Relaxed structures: BaCu2P2

One point defect at a time was put into BaCu2P2: P vacancy (4-fold site); Ba vacancy; H interstitial. The perfect cell has 30 atoms. Its lattice was held, and the atoms relaxed.

A neutral P vacancy (4-fold site) in BaCu2P2 (P4/nmm), 30-atom cell, relaxed in r2SCAN:
{"group": "C222", "cell": {"a": 6.068, "b": 18.203, "c": 9.909}, "sites": [["Ba", "4k", 0.25, 0.25, 0.2466], ["Ba", "8l", 0.2447, 0.0832, 0.7486], ["Cu", "2a", 0, 0, 0], ["Cu", "2b", 0, 0.5, 0], ["Cu", "4g", 0, 0.1658, 0], ["Cu", "4g", 0, 0.3345, 0], ["Cu", "4k", 0.25, 0.25, 0.5992], ["Cu", "8l", 0.227, 0.412, 0.3803], ["P", "2c", 0, 0.5, 0.5], ["P", "4h", 0, 0.161, 0.5], ["P", "4h", 0, 0.333, 0.5], ["P", "4k", 0.25, 0.25, 0.876], ["P", "8l", 0.2488, 0.4174, 0.1275]]}

A neutral P vacancy (4-fold site) in BaCu2P2 (P4/nmm), 30-atom cell, relaxed in PBEsol:
{"group": "C222", "cell": {"a": 5.985, "b": 17.955, "c": 9.735}, "sites": [["Ba", "4k", 0.25, 0.25, 0.2481], ["Ba", "8l", 0.2449, 0.0828, 0.7477], ["Cu", "2a", 0, 0, 0], ["Cu", "2b", 0, 0.5, 0], ["Cu", "4g", 0, 0.1661, 0], ["Cu", "4g", 0, 0.3341, 0], ["Cu", "4k", 0.25, 0.25, 0.6087], ["Cu", "8l", 0.2299, 0.4125, 0.3795], ["P", "2c", 0, 0.5, 0.5], ["P", "4h", 0, 0.162, 0.5], ["P", "4h", 0, 0.3322, 0.5], ["P", "4k", 0.25, 0.25, 0.8734], ["P", "8l", 0.2489, 0.4171, 0.1276]]}

A neutral Ba vacancy in BaCu2P2 (P4/nmm), 30-atom cell, relaxed in r2SCAN:
{"group": "Cmm2", "cell": {"a": 6.068, "b": 18.203, "c": 9.909}, "sites": [["Ba", "2b", 0, 0.5, 0.7559], ["Ba", "4e", 0, 0.1663, 0.7517], ["Ba", "4e", 0, 0.3352, 0.2446], ["Cu", "2a", 0, 0, 0.6089], ["Cu", "2b", 0, 0.5, 0.3794], ["Cu", "4c", 0.25, 0.25, 0.9985], ["Cu", "4e", 0, 0.1633, 0.3863], ["Cu", "4e", 0, 0.335, 0.5994], ["Cu", "8f", 0.2194, 0.0729, 0.0176], ["P", "2a", 0, 0, 0.8698], ["P", "2b", 0, 0.5, 0.127], ["P", "4c", 0.25, 0.25, 0.4962], ["P", "4e", 0, 0.1653, 0.1262], ["P", "4e", 0, 0.3326, 0.881], ["P", "8f", 0.2469, 0.0797, 0.4931]]}

A neutral Ba vacancy in BaCu2P2 (P4/nmm), 30-atom cell, relaxed in PBEsol:
{"group": "Cmm2", "cell": {"a": 5.985, "b": 17.955, "c": 9.735}, "sites": [["Ba", "2b", 0, 0.5, 0.7526], ["Ba", "4e", 0, 0.1666, 0.7509], ["Ba", "4e", 0, 0.3351, 0.2471], ["Cu", "2a", 0, 0, 0.6148], ["Cu", "2b", 0, 0.5, 0.3772], ["Cu", "4c", 0.25, 0.25, 0.0004], ["Cu", "4e", 0, 0.1639, 0.3828], ["Cu", "4e", 0, 0.3351, 0.6085], ["Cu", "8f", 0.2272, 0.0757, 0.0118], ["P", "2a", 0, 0, 0.8693], ["P", "2b", 0, 0.5, 0.1269], ["P", "4c", 0.25, 0.25, 0.4978], ["P", "4e", 0, 0.1656, 0.1274], ["P", "4e", 0, 0.3344, 0.8793], ["P", "8f", 0.2462, 0.0801, 0.4939]]}

A neutral H interstitial in BaCu2P2 (P4/nmm), 30-atom cell, relaxed in r2SCAN:
{"group": "Cmm2", "cell": {"a": 6.068, "b": 18.203, "c": 9.909}, "sites": [["Ba", "2a", 0, 0, 0.7555], ["Ba", "2b", 0, 0.5, 0.2494], ["Ba", "4e", 0, 0.1649, 0.2479], ["Ba", "4e", 0, 0.3321, 0.7503], ["Cu", "2a", 0, 0, 0.4285], ["Cu", "2b", 0, 0.5, 0.6136], ["Cu", "4c", 0.25, 0.25, 0.0011], ["Cu", "4e", 0, 0.1675, 0.6104], ["Cu", "4e", 0, 0.3322, 0.3872], ["Cu", "8f", 0.2347, 0.4116, 0.9967], ["H", "2a", 0, 0, 0.2452], ["P", "2a", 0, 0, 0.0924], ["P", "2b", 0, 0.5, 0.8707], ["P", "4c", 0.25, 0.25, 0.4985], ["P", "4e", 0, 0.1675, 0.8731], ["P", "4e", 0, 0.3313, 0.129], ["P", "8f", 0.2448, 0.4143, 0.5037]]}

A neutral H interstitial in BaCu2P2 (P4/nmm), 30-atom cell, relaxed in PBEsol:
{"group": "Cmm2", "cell": {"a": 5.985, "b": 17.955, "c": 9.735}, "sites": [["Ba", "2a", 0, 0, 0.7543], ["Ba", "2b", 0, 0.5, 0.25], ["Ba", "4e", 0, 0.1644, 0.2486], ["Ba", "4e", 0, 0.332, 0.75], ["Cu", "2a", 0, 0, 0.4256], ["Cu", "2b", 0, 0.5, 0.6169], ["Cu", "4c", 0.25, 0.25, 0.0013], ["Cu", "4e", 0, 0.1675, 0.6154], ["Cu", "4e", 0, 0.332, 0.3831], ["Cu", "8f", 0.235, 0.4117, 0.9963], ["H", "2a", 0, 0, 0.2469], ["P", "2a", 0, 0, 0.089], ["P", "2b", 0, 0.5, 0.8698], ["P", "4c", 0.25, 0.25, 0.4987], ["P", "4e", 0, 0.1676, 0.8721], ["P", "4e", 0, 0.3309, 0.1296], ["P", "8f", 0.2438, 0.414, 0.5042]]}
